Computed properties of Nb3MoC2N2 (Pmm2)

Nb3MoC2N2 was derived from Nb3VC2N2 (Pmm2; itself made from NbN by substitution) by replacing V by Mo.

Our DFT code relaxed the cell in r2SCAN, with our DFT code's soft PAW datasets, plane waves to 500 eV, Gaussian smearing of 0.1 eV. That geometry also served for the hybrid HSE06 (our DFT code) and the hybrid HSE12+SOC (our DFT code). A copy was also relaxed with PBEsol (our DFT code).

Computing times, on virtual CPUs of a shared AMD EPYC server
Method | k-points | One run
r2SCAN (our DFT code) | 12×8×6 | 2 min on 1 CPU
r2SCAN (VASP) | 12×8×6 | not given
PBEsol (our DFT code) | 12×8×6 | 66 s on 1 CPU
mBEEF (VASP) | 12×8×6 | not given
r2SCAN+SOC (our DFT code) | 12×8×6 | 3.2 min on 2 CPUs
HSE06 (our DFT code) | 10×7×5 | 1.8 min on 4 CPUs
HSE12+SOC (our DFT code) | 10×7×5 | 7.4 min on 12 CPUs
One run is the wall time to compute the 8-atom cell from scratch, at fixed geometry with those k-points, plus any analysis of its bands, orbitals and charges, which differs between methods.

The formation energy's elemental references include diamond-cubic C. HSE06 tends to make a metal's bands too wide and its moments too large, so a GGA is often nearer to measurement. HSE12+SOC tends to make a metal's bands too wide and its moments too large, so a GGA is often nearer to measurement. HSE12 is a refit of the screened hybrid HSE06, with more exact exchange. The density of states is a broadened average over interpolated bands, and can be 20% or more from the value at the Fermi level itself.

Property | Method and value
Formation energy (eV/atom) | r2SCAN gives −0.734, PBEsol gives −0.730
Volume per atom (Å³) | r2SCAN gives 10.93, PBEsol gives 10.66
Bulk modulus (GPa) | PBEsol gives 300
Density of states at E_F (states/eV per atom) | r2SCAN gives 0.42, HSE06 gives 0.35, PBEsol gives 0.46, HSE12+SOC gives 0.31
Shear modulus (GPa) | PBEsol gives 145
Debye temperature from elasticity (K) | PBEsol gives 630

It has no band gap in r2SCAN, and the states at the Fermi level are mainly Nb d and Mo d. It has none in HSE06 or HSE12+SOC either.

At 0 K, PBEsol finds an imaginary vibration in a supercell of 192 atoms, which may only come from too few k-points.

The crystal is orthorhombic (Pmm2). Its primitive cell in JSON:
{"lattice_angstrom": [[3.1474, 0.0, 0.0], [0.0, 4.3861, 0.0], [0.0, 0.0, 6.3314]], "species": ["C", "C", "N", "N", "Mo", "Nb", "Nb", "Nb"], "fractional": [[0.0, 0.0, 0.4919], [0.5, 0.5, 0.7502], [0.0, 0.0, 0.9945], [0.5, 0.5, 0.2424], [0.0, 0.5, 0.5368], [0.0, 0.5, 0.9926], [0.5, 0.0, 0.2593], [0.5, 0.0, 0.7322]]}